Relaxed structures: Co3Ni3GeSi5

In Co3Ni3GeSi5, a fraction x of the Co atoms was replaced by Ir. Every composition used one cell of 12 atoms with 3 of these sites, and the atoms and the lattice relaxed.

Co3Ni3GeSi5 (Pmm2), spin-polarized, relaxed in r2SCAN (VASP):
{"group": "Pmm2", "cell": {"a": 2.885, "b": 3.339, "c": 14.189}, "sites": [["Co", "1a", 0, 0, 0.2197], ["Co", "1a", 0, 0, 0.8847], ["Co", "1d", 0.5, 0.5, 0.1084], ["Ge", "1d", 0.5, 0.5, 0.2792], ["Ni", "1a", 0, 0, 0.5547], ["Ni", "1d", 0.5, 0.5, 0.4524], ["Ni", "1d", 0.5, 0.5, 0.7786], ["Si", "1a", 0, 0, 0.0498], ["Si", "1a", 0, 0, 0.3893], ["Si", "1a", 0, 0, 0.7213], ["Si", "1d", 0.5, 0.5, 0.6159], ["Si", "1d", 0.5, 0.5, 0.9459]]}

Co2IrNi3GeSi5 (Pmm2), spin-polarized, relaxed in PBEsol (VASP):
{"group": "Pmm2", "cell": {"a": 2.879, "b": 3.414, "c": 14.435}, "sites": [["Co", "1a", 0, 0, 0.8812], ["Co", "1d", 0.5, 0.5, 0.0983], ["Ge", "1d", 0.5, 0.5, 0.2888], ["Ir", "1a", 0, 0, 0.2175], ["Ni", "1a", 0, 0, 0.5585], ["Ni", "1d", 0.5, 0.5, 0.4565], ["Ni", "1d", 0.5, 0.5, 0.7772], ["Si", "1a", 0, 0, 0.0429], ["Si", "1a", 0, 0, 0.3986], ["Si", "1a", 0, 0, 0.7225], ["Si", "1d", 0.5, 0.5, 0.6178], ["Si", "1d", 0.5, 0.5, 0.9403]]}

CoIr2Ni3GeSi5 (Pmm2), spin-polarized, relaxed in PBEsol (VASP):
{"group": "Pmm2", "cell": {"a": 2.892, "b": 3.468, "c": 14.663}, "sites": [["Co", "1d", 0.5, 0.5, 0.1028], ["Ge", "1d", 0.5, 0.5, 0.2897], ["Ir", "1a", 0, 0, 0.2221], ["Ir", "1a", 0, 0, 0.8822], ["Ni", "1a", 0, 0, 0.5543], ["Ni", "1d", 0.5, 0.5, 0.4545], ["Ni", "1d", 0.5, 0.5, 0.7678], ["Si", "1a", 0, 0, 0.0534], ["Si", "1a", 0, 0, 0.3978], ["Si", "1a", 0, 0, 0.7144], ["Si", "1d", 0.5, 0.5, 0.6123], ["Si", "1d", 0.5, 0.5, 0.949]]}

Ir3Ni3GeSi5 (Pmm2), relaxed in PBEsol (VASP):
{"group": "Pmm2", "cell": {"a": 2.893, "b": 3.557, "c": 14.806}, "sites": [["Ge", "1d", 0.5, 0.5, 0.2956], ["Ir", "1a", 0, 0, 0.2317], ["Ir", "1a", 0, 0, 0.8792], ["Ir", "1d", 0.5, 0.5, 0.1011], ["Ni", "1a", 0, 0, 0.556], ["Ni", "1d", 0.5, 0.5, 0.4577], ["Ni", "1d", 0.5, 0.5, 0.7664], ["Si", "1a", 0, 0, 0.0464], ["Si", "1a", 0, 0, 0.402], ["Si", "1a", 0, 0, 0.7133], ["Si", "1d", 0.5, 0.5, 0.6126], ["Si", "1d", 0.5, 0.5, 0.9379]]}
